Trigonal Rb2Pb2Sn2O7 from first principles

This crystal was modelled from Cs2Pb2Sn2O7 (P-3; itself made from K2Pb2Ge2O7 by substitution) by replacing Cs by Rb.

Method
Structure relaxed by PBEsol in the program VASP. Also run on that structure: the hybrid PBE0@PBE (GPAW) and mBJ (VASP). Relaxed separately: the machine-learned potential MACE-MPA-0.

Computing times, on virtual CPUs of a shared server
Method | k-points | One run
PBEsol (VASP) | 5×5×3 | not given
mBJ (VASP) | 5×5×3 | not given
PBE0@PBE (GPAW) | 3×3×2 | 2.9 min on 6 CPUs
MACE-MPA-0 | n/a | under 1 s on 1 CPU
One run is the wall time to compute the 13-atom cell from scratch, at fixed geometry with those k-points, plus any analysis of its bands, orbitals and charges, which differs between methods.

Spin-orbit coupling is left out of the properties listed below, though the crystal holds Pb. In PBEsol, the conduction edge lies off the points of symmetry and was only roughly located, which at times puts the electron mass 10% or more off.

Structure
The crystal is trigonal (P-3). Its primitive cell in extended XYZ format, in Å:
13
Lattice="6.1206 0 0 -3.0603 5.3006 0 0 0 8.5943" pbc="T T T"
O 4.352 0.592 1.744
O -1.291 4.709 6.85
O 1.397 1.236 1.744
O 0 0 4.297
O -0.372 1.828 6.85
O 3.432 3.473 1.744
O 1.663 4.065 6.85
Sn 0 0 2.333
Sn 0 0 6.262
Rb 3.06 1.767 7.958
Rb 0 3.534 0.637
Pb 0 3.534 5.497
Pb 3.06 1.767 3.097

Rb has 6 O at 2.91 to 2.95 Å; Sn has 4 O at 1.96 Å; Pb has 3 O at 2.21 Å.

Properties
Property | Method and value
Band gap (eV) | PBEsol gives 2.72, PBE0@PBE gives 4.62, mBJ gives 3.87
Formation energy (eV/atom) | PBEsol gives −1.473, MACE-MPA-0 gives −1.577
Volume per atom (Å³) | PBEsol gives 21.45, MACE-MPA-0 gives 22.88
Bulk modulus (GPa) | MACE-MPA-0 gives 30
Harmonic-mean electron mass (m_e) | PBEsol gives 0.829

In PBEsol the gap is indirect; the valence edge is mainly O p.

Stability
At 0 K, MACE-MPA-0 finds it unstable, with imaginary vibration at the zone centre (down to 46i cm⁻¹).